Relaxed structures: YPtSb

Films of YPtSb with (110) faces were cut to different thicknesses. Each has the bulk's composition, and bare surfaces. The in-plane lattice was held at the bulk's, and all atoms relaxed.

The (110) surface of YPtSb (F-43m), 6.9 Å film, relaxed in PBEsol:
9
Lattice="6.5299 0 0 0 4.6174 0 0 0 17.6174" pbc="T T F"
Sb 3.269 2.309 6.365
Y 0.011 2.309 6.492
Pt 4.913 0 6.703
Sb 0.054 0 8.809
Y 3.248 0 8.809
Pt 1.535 2.309 8.809
Pt 4.913 0 10.914
Y 0.011 2.309 11.126
Sb 3.269 2.309 11.253

The (110) surface of YPtSb (F-43m), 9.2 Å film, relaxed in PBEsol:
12
Lattice="6.5299 0 0 0 4.6174 0 0 0 19.9261" pbc="T T F"
Sb 3.262 2.309 6.385
Y 0.021 2.309 6.507
Pt 4.906 0 6.693
Sb 0.027 0 8.805
Y 3.259 0 8.789
Pt 1.584 2.309 8.801
Pt 4.849 0 11.125
Sb 3.292 2.309 11.121
Y 6.524 2.309 11.137
Pt 1.641 2.309 13.233
Y 3.286 0 13.419
Sb 6.527 0 13.541

The (110) surface of YPtSb (F-43m), 11.5 Å film, relaxed in PBEsol:
15
Lattice="6.5299 0 0 0 4.6174 0 0 0 22.2347" pbc="T T F"
Sb 3.254 2.309 6.374
Y 0.013 2.309 6.503
Pt 4.906 0 6.697
Sb 0.04 0 8.802
Y 3.271 0 8.794
Pt 1.58 2.309 8.801
Pt 4.912 0 11.117
Sb 3.255 2.309 11.117
Y 6.516 2.309 11.117
Sb 0.04 0 13.433
Y 3.271 0 13.441
Pt 1.58 2.309 13.434
Pt 4.906 0 15.538
Y 0.013 2.309 15.731
Sb 3.254 2.309 15.861

The (110) surface of YPtSb (F-43m), 13.9 Å film, relaxed in PBEsol:
18
Lattice="6.5299 0 0 0 4.6174 0 0 0 24.5434" pbc="T T F"
Sb 3.254 2.309 6.378
Y 0.013 2.309 6.508
Pt 4.905 0 6.697
Sb 0.036 0 8.801
Y 3.268 0 8.791
Pt 1.583 2.309 8.807
Pt 4.903 0 11.117
Sb 3.264 2.309 11.113
Y 6.527 2.309 11.121
Y 3.262 0 13.423
Sb 6.529 0 13.43
Pt 1.638 2.309 13.427
Pt 4.847 0 15.737
Sb 3.301 2.309 15.742
Y 0.003 2.309 15.752
Pt 1.64 2.309 17.847
Y 3.278 0 18.036
Sb 6.518 0 18.166
